Relaxed structures: Ge2Si

In Ge2Si, every Si atom was replaced by C or Sn. Each began in the structure of Ge2Si, and the atoms and the lattice relaxed within its symmetry.

Ge2C (P3m1), relaxed in PBE (VASP):
{"group": "P3m1", "cell": {"a": 3.435, "c": 9.054}, "sites": [["C", "1a", 0, 0, 0.9359], ["C", "1b", "1/3", "2/3", 0.2268], ["Ge", "1a", 0, 0, 0.7143], ["Ge", "1b", "1/3", "2/3", 0.0048], ["Ge", "1c", "2/3", "1/3", 0.2958], ["Ge", "1c", "2/3", "1/3", 0.5724]]}
